Relaxed structures: Zr3Mn2Zn

Films of Zr3Mn2Zn with (101) faces were cut to different thicknesses. Each has the bulk's composition, and bare surfaces. Indices refer to the conventional cell of the ordered crystal (P4/mmm). On the cubic axes of the simpler crystal in which Mn and Zn aren't told apart, (101) is of the type {310}. The in-plane lattice was held at the bulk's, and all atoms relaxed.

The (101) surface of Zr3Mn2Zn (P4/mmm), 6.0 Å film, spin-polarized, relaxed in PBEsol (Quantum ESPRESSO):
12
Lattice="10.2154 0 0 0 3.1816 0 0 0 18.0421" pbc="T T F"
Mn 1.289 1.591 6.522
Zr 6.354 0 6.797
Zn 3.97 1.591 7.094
Zr 9.352 0 7.553
Zr 2.101 0 8.582
Mn 7.258 1.591 8.555
Zr 5.142 0 9.46
Mn 10.201 1.591 9.487
Zr 8.107 0 10.489
Zn 3.274 1.591 10.948
Zr 0.889 0 11.245
Mn 5.954 1.591 11.52

The (101) surface of Zr3Mn2Zn (P4/mmm), 9.1 Å film, spin-polarized, relaxed in PBEsol (Quantum ESPRESSO):
18
Lattice="10.2154 0 0 0 3.1816 0 0 0 21.0654" pbc="T T F"
Mn 1.293 1.591 6.392
Zr 6.448 0 6.778
Zn 4.058 1.591 7.287
Zr 9.386 0 7.586
Zr 2.043 0 8.505
Mn 7.308 1.591 8.5
Zr 5.266 0 9.527
Mn 0.104 1.591 9.507
Zr 8.234 0 10.533
Zn 3.126 1.591 10.533
Zr 0.986 0 11.538
Mn 6.148 1.591 11.559
Zr 4.209 0 12.561
Mn 9.16 1.591 12.566
Zr 7.082 0 13.48
Zn 2.195 1.591 13.779
Zr 10.019 0 14.288
Mn 4.959 1.591 14.674

The (101) surface of Zr3Mn2Zn (P4/mmm), 12.1 Å film, spin-polarized, relaxed in PBEsol (Quantum ESPRESSO):
24
Lattice="10.2154 0 0 0 3.1816 0 0 0 24.0887" pbc="T T F"
Mn 1.292 1.591 6.44
Zr 6.417 0 6.794
Zn 4.028 1.591 7.3
Zr 9.367 0 7.571
Zr 2.038 0 8.528
Mn 7.281 1.591 8.497
Zr 5.245 0 9.546
Mn 0.054 1.591 9.458
Zr 8.219 0 10.551
Zn 3.114 1.591 10.625
Zr 0.924 0 11.501
Mn 6.199 1.591 11.526
Zr 4.337 0 12.588
Mn 9.278 1.591 12.562
Zr 7.258 0 13.538
Zn 2.148 1.591 13.464
Zr 0.017 0 14.543
Mn 5.208 1.591 14.631
Zr 3.224 0 15.561
Mn 8.196 1.591 15.592
Zr 6.11 0 16.518
Zn 1.234 1.591 16.789
Zr 9.06 0 17.294
Mn 3.969 1.591 17.649
